Relaxed structures: KNbO3

In KNbO3, a fraction x of the Nb atoms was replaced by Ta. Every composition used one cell of 10 atoms with 2 of these sites, and the atoms and the lattice relaxed.

K2TaNbO6 (I4mm), relaxed in LDA:
{"group": "I4mm", "cell": {"a": 5.587, "c": 7.923}, "sites": [["K", "4b", 0, 0.5, 0.2457], ["Nb", "2a", 0, 0, 0.4984], ["O", "2a", 0, 0, 0.2415], ["O", "2a", 0, 0, 0.7415], ["O", "8c", 0.25, 0.25, 0.9909], ["Ta", "2a", 0, 0, 0.9983]]}

KTaO3 (P4mm), relaxed in r2SCAN:
{"group": "P4mm", "cell": {"a": 3.99, "c": 3.99}, "sites": [["K", "1a", 0, 0, 0.4873], ["O", "1b", 0.5, 0.5, 0.4865], ["O", "2c", 0, 0.5, 0.9866], ["Ta", "1b", 0.5, 0.5, 0.9879]]}
